Relaxed structures: CoAg

A uniaxial stress strained CoAg along [11-20]. Positive strain is tensile. The atoms and the rest of the lattice relaxed, so that the only stress is the imposed one.

CoAg (P-6m2), -1% uniaxial strain along [11-20], spin-polarized, relaxed in PBE (VASP):
{"group": "Amm2", "cell": {"a": 4.606, "b": 2.682, "c": 4.715}, "sites": [["Ag", "2b", 0.5, 0, 0.6686], ["Co", "2a", 0, 0, 0.9981]]}

CoAg (P-6m2), -2% uniaxial strain along [11-20], spin-polarized, relaxed in PBE (VASP):
{"group": "Amm2", "cell": {"a": 4.614, "b": 2.655, "c": 4.737}, "sites": [["Ag", "2b", 0.5, 0, 0.6705], ["Co", "2a", 0, 0, 0.9961]]}

CoAg (P-6m2), -3% uniaxial strain along [11-20], spin-polarized, relaxed in PBE (VASP):
{"group": "Amm2", "cell": {"a": 4.621, "b": 2.628, "c": 4.758}, "sites": [["Ag", "2b", 0.5, 0, 0.6723], ["Co", "2a", 0, 0, 0.9943]]}

CoAg (P-6m2), -3% uniaxial strain along [11-20], other dimensions held, spin-polarized, relaxed in PBE (VASP):
{"group": "Amm2", "cell": {"a": 4.598, "b": 2.628, "c": 4.693}, "sites": [["Ag", "2b", 0.5, 0, 0.6708], ["Co", "2a", 0, 0, 0.9959]]}
